Relaxed structures: Fe2BSb

Biaxial strain was applied to Fe2BSb in the (001) plane. Positive strain is tensile. Indices refer to the conventional cell of the ordered crystal (P21). The atoms and the rest of the lattice relaxed, so that the only stress is the imposed one.

Fe2BSb (P21), +0.75% biaxial strain in the (001) plane, spin-polarized, relaxed in PBE (VASP):
{"group": "P2_1", "cell": {"a": 4.108, "b": 5.062, "c": 5.421, "beta": 94.6}, "sites": [["B", "2a", 0.3685, 0.424, 0.0057], ["Fe", "2a", 0.1326, 0.7908, 0.0392], ["Fe", "2a", 0.3402, 0.1376, 0.7567], ["Sb", "2a", 0.2115, 0.6476, 0.5591]]}

Fe2BSb (P21), +1.5% biaxial strain in the (001) plane, spin-polarized, relaxed in PBE (VASP):
{"group": "P2_1", "cell": {"a": 4.138, "b": 5.1, "c": 5.38, "beta": 94.57}, "sites": [["B", "2a", 0.3674, 0.4249, 0.0044], ["Fe", "2a", 0.134, 0.7899, 0.0381], ["Fe", "2a", 0.3409, 0.1372, 0.7576], ["Sb", "2a", 0.2097, 0.648, 0.5573]]}

Fe2BSb (P21), +2.25% biaxial strain in the (001) plane, spin-polarized, relaxed in PBE (VASP):
{"group": "P2_1", "cell": {"a": 4.169, "b": 5.137, "c": 5.341, "beta": 94.56}, "sites": [["B", "2a", 0.3663, 0.4258, 0.0031], ["Fe", "2a", 0.1355, 0.7891, 0.037], ["Fe", "2a", 0.3415, 0.1369, 0.7586], ["Sb", "2a", 0.2081, 0.6483, 0.5554]]}

Fe2BSb (P21), +2.25% biaxial strain in the (001) plane, other dimensions held, spin-polarized, relaxed in PBE (VASP):
{"group": "P2_1", "cell": {"a": 4.169, "b": 5.137, "c": 5.467, "beta": 94.81}, "sites": [["B", "2a", 0.3683, 0.4249, 0.002], ["Fe", "2a", 0.1347, 0.7865, 0.0353], ["Fe", "2a", 0.3404, 0.1367, 0.762], ["Sb", "2a", 0.2118, 0.6519, 0.5514]]}
